Relaxed structures: LaCu2SnSb

In LaCu2SnSb, one Cu atom in 12 (5-fold site) was replaced by Zn or Pd. All runs used one cell of 30 atoms, in which the atoms and the lattice relaxed.

LaCu2SnSb (Cmme), relaxed in r2SCAN:
{"group": "Cmme", "cell": {"a": 6.317, "b": 6.327, "c": 10.766}, "sites": [["Cu", "4a", 0.25, 0, 0], ["Cu", "4g", 0, 0.25, 0.3667], ["La", "4g", 0, 0.25, 0.7549], ["Sb", "4g", 0, 0.25, 0.1316], ["Sn", "4b", 0.25, 0, 0.5]]}

LaCu2SnSb (Cmme), relaxed in PBEsol:
{"group": "Cmme", "cell": {"a": 6.25, "b": 6.261, "c": 10.642}, "sites": [["Cu", "4a", 0.25, 0, 0], ["Cu", "4g", 0, 0.25, 0.3656], ["La", "4g", 0, 0.25, 0.7563], ["Sb", "4g", 0, 0.25, 0.1308], ["Sn", "4b", 0.25, 0, 0.5]]}

Zn substituting for Cu (5-fold site) in LaCu2SnSb (Cmme), 1 in 12, relaxed in r2SCAN:
{"group": "Cmm2", "cell": {"a": 6.409, "b": 19.023, "c": 10.691}, "sites": [["Cu", "2b", 0, 0.5, 0.3689], ["Cu", "4c", 0.25, 0.25, 0.0001], ["Cu", "4e", 0, 0.167, 0.3673], ["Cu", "4e", 0, 0.3322, 0.6316], ["Cu", "8f", 0.2423, 0.4148, 0.0012], ["La", "2a", 0, 0, 0.2438], ["La", "2b", 0, 0.5, 0.7544], ["La", "4e", 0, 0.1673, 0.7549], ["La", "4e", 0, 0.3324, 0.2441], ["Sb", "2a", 0, 0, 0.8787], ["Sb", "2b", 0, 0.5, 0.1322], ["Sb", "4e", 0, 0.1664, 0.1305], ["Sb", "4e", 0, 0.3324, 0.8674], ["Sn", "4c", 0.25, 0.25, 0.4993], ["Sn", "8f", 0.247, 0.4153, 0.4977], ["Zn", "2a", 0, 0, 0.6365]]}

Zn substituting for Cu (5-fold site) in LaCu2SnSb (Cmme), 1 in 12, relaxed in PBEsol:
{"group": "Cmm2", "cell": {"a": 6.324, "b": 18.845, "c": 10.586}, "sites": [["Cu", "2b", 0, 0.5, 0.3677], ["Cu", "4c", 0.25, 0.25, 0], ["Cu", "4e", 0, 0.1672, 0.3658], ["Cu", "4e", 0, 0.3326, 0.6323], ["Cu", "8f", 0.241, 0.4145, 0.0012], ["La", "2a", 0, 0, 0.2416], ["La", "2b", 0, 0.5, 0.7565], ["La", "4e", 0, 0.167, 0.7567], ["La", "4e", 0, 0.3324, 0.2426], ["Sb", "2a", 0, 0, 0.8814], ["Sb", "2b", 0, 0.5, 0.1318], ["Sb", "4e", 0, 0.1664, 0.1296], ["Sb", "4e", 0, 0.332, 0.8675], ["Sn", "4c", 0.25, 0.25, 0.4994], ["Sn", "8f", 0.2479, 0.4155, 0.4974], ["Zn", "2a", 0, 0, 0.6393]]}

Zn substituting for Cu (5-fold site) in LaCu2SnSb (Cmme), 1 in 12, relaxed in HSE06:
{"group": "Cmm2", "cell": {"a": 6.39, "b": 18.951, "c": 10.838}, "sites": [["Cu", "2b", 0, 0.5, 0.3668], ["Cu", "4c", 0.25, 0.25, 0.0001], ["Cu", "4e", 0, 0.1671, 0.366], ["Cu", "4e", 0, 0.3323, 0.6335], ["Cu", "8f", 0.244, 0.415, 0.0011], ["La", "2a", 0, 0, 0.2472], ["La", "2b", 0, 0.5, 0.7519], ["La", "4e", 0, 0.1675, 0.7525], ["La", "4e", 0, 0.3325, 0.2466], ["Sb", "2a", 0, 0, 0.875], ["Sb", "2b", 0, 0.5, 0.1335], ["Sb", "4e", 0, 0.1665, 0.1325], ["Sb", "4e", 0, 0.3327, 0.8661], ["Sn", "4c", 0.25, 0.25, 0.4997], ["Sn", "8f", 0.2467, 0.4153, 0.4977], ["Zn", "2a", 0, 0, 0.6364]]}

Zn substituting for Cu (5-fold site) in LaCu2SnSb (Cmme), 1 in 12, relaxed in HISS:
{"group": "Cmm2", "cell": {"a": 6.378, "b": 18.903, "c": 10.831}, "sites": [["Cu", "2b", 0, 0.5, 0.3669], ["Cu", "4c", 0.25, 0.25, 0.0002], ["Cu", "4e", 0, 0.167, 0.366], ["Cu", "4e", 0, 0.3322, 0.6338], ["Cu", "8f", 0.2448, 0.4153, 0.001], ["La", "2a", 0, 0, 0.2484], ["La", "2b", 0, 0.5, 0.7511], ["La", "4e", 0, 0.1675, 0.7519], ["La", "4e", 0, 0.3325, 0.2471], ["Sb", "2a", 0, 0, 0.8733], ["Sb", "2b", 0, 0.5, 0.1338], ["Sb", "4e", 0, 0.1664, 0.1328], ["Sb", "4e", 0, 0.3328, 0.8661], ["Sn", "4c", 0.25, 0.25, 0.4997], ["Sn", "8f", 0.2465, 0.4152, 0.498], ["Zn", "2a", 0, 0, 0.6355]]}

Pd substituting for Cu (5-fold site) in LaCu2SnSb (Cmme), 1 in 12, relaxed in r2SCAN:
{"group": "Cmm2", "cell": {"a": 6.291, "b": 19.017, "c": 10.84}, "sites": [["Cu", "2b", 0, 0.5, 0.3641], ["Cu", "4c", 0.25, 0.25, 0.999], ["Cu", "4e", 0, 0.1674, 0.3651], ["Cu", "4e", 0, 0.3339, 0.6338], ["Cu", "8f", 0.2474, 0.4157, 0.0012], ["La", "2a", 0, 0, 0.2461], ["La", "2b", 0, 0.5, 0.7584], ["La", "4e", 0, 0.166, 0.7569], ["La", "4e", 0, 0.3336, 0.2437], ["Pd", "2a", 0, 0, 0.633], ["Sb", "2a", 0, 0, 0.8752], ["Sb", "2b", 0, 0.5, 0.1315], ["Sb", "4e", 0, 0.1673, 0.1314], ["Sb", "4e", 0, 0.3331, 0.8677], ["Sn", "4c", 0.25, 0.25, 0.5009], ["Sn", "8f", 0.2468, 0.4159, 0.4975]]}

Pd substituting for Cu (5-fold site) in LaCu2SnSb (Cmme), 1 in 12, relaxed in PBEsol:
{"group": "Cmm2", "cell": {"a": 6.233, "b": 18.804, "c": 10.714}, "sites": [["Cu", "2b", 0, 0.5, 0.3632], ["Cu", "4c", 0.25, 0.25, 0.9991], ["Cu", "4e", 0, 0.1675, 0.3641], ["Cu", "4e", 0, 0.3338, 0.6346], ["Cu", "8f", 0.2467, 0.4155, 0.0013], ["La", "2a", 0, 0, 0.2445], ["La", "2b", 0, 0.5, 0.7595], ["La", "4e", 0, 0.1661, 0.758], ["La", "4e", 0, 0.3335, 0.243], ["Pd", "2a", 0, 0, 0.6346], ["Sb", "2a", 0, 0, 0.8765], ["Sb", "2b", 0, 0.5, 0.1306], ["Sb", "4e", 0, 0.1673, 0.1305], ["Sb", "4e", 0, 0.333, 0.8681], ["Sn", "4c", 0.25, 0.25, 0.5009], ["Sn", "8f", 0.2471, 0.4159, 0.4973]]}

Pd substituting for Cu (5-fold site) in LaCu2SnSb (Cmme), 1 in 12, relaxed in HSE06:
{"group": "Cmm2", "cell": {"a": 6.26, "b": 18.98, "c": 10.98}, "sites": [["Cu", "2b", 0, 0.5, 0.3626], ["Cu", "4c", 0.25, 0.25, 0.9992], ["Cu", "4e", 0, 0.1672, 0.3637], ["Cu", "4e", 0, 0.3342, 0.6358], ["Cu", "8f", 0.2488, 0.4162, 0.0009], ["La", "2a", 0, 0, 0.247], ["La", "2b", 0, 0.5, 0.7568], ["La", "4e", 0, 0.1661, 0.7557], ["La", "4e", 0, 0.3337, 0.2447], ["Pd", "2a", 0, 0, 0.6335], ["Sb", "2a", 0, 0, 0.8719], ["Sb", "2b", 0, 0.5, 0.1331], ["Sb", "4e", 0, 0.1672, 0.1331], ["Sb", "4e", 0, 0.3333, 0.8665], ["Sn", "4c", 0.25, 0.25, 0.5011], ["Sn", "8f", 0.2469, 0.4162, 0.498]]}

Pd substituting for Cu (5-fold site) in LaCu2SnSb (Cmme), 1 in 12, relaxed in HISS:
{"group": "Cmm2", "cell": {"a": 6.244, "b": 18.936, "c": 10.98}, "sites": [["Cu", "2b", 0, 0.5, 0.3625], ["Cu", "4c", 0.25, 0.25, 0.9992], ["Cu", "4e", 0, 0.1672, 0.3637], ["Cu", "4e", 0, 0.3342, 0.636], ["Cu", "8f", 0.249, 0.4163, 0.001], ["La", "2a", 0, 0, 0.2475], ["La", "2b", 0, 0.5, 0.7564], ["La", "4e", 0, 0.1661, 0.7552], ["La", "4e", 0, 0.3337, 0.2451], ["Pd", "2a", 0, 0, 0.6331], ["Sb", "2a", 0, 0, 0.8716], ["Sb", "2b", 0, 0.5, 0.1334], ["Sb", "4e", 0, 0.1672, 0.1334], ["Sb", "4e", 0, 0.3334, 0.8663], ["Sn", "4c", 0.25, 0.25, 0.5011], ["Sn", "8f", 0.2467, 0.4162, 0.4979]]}
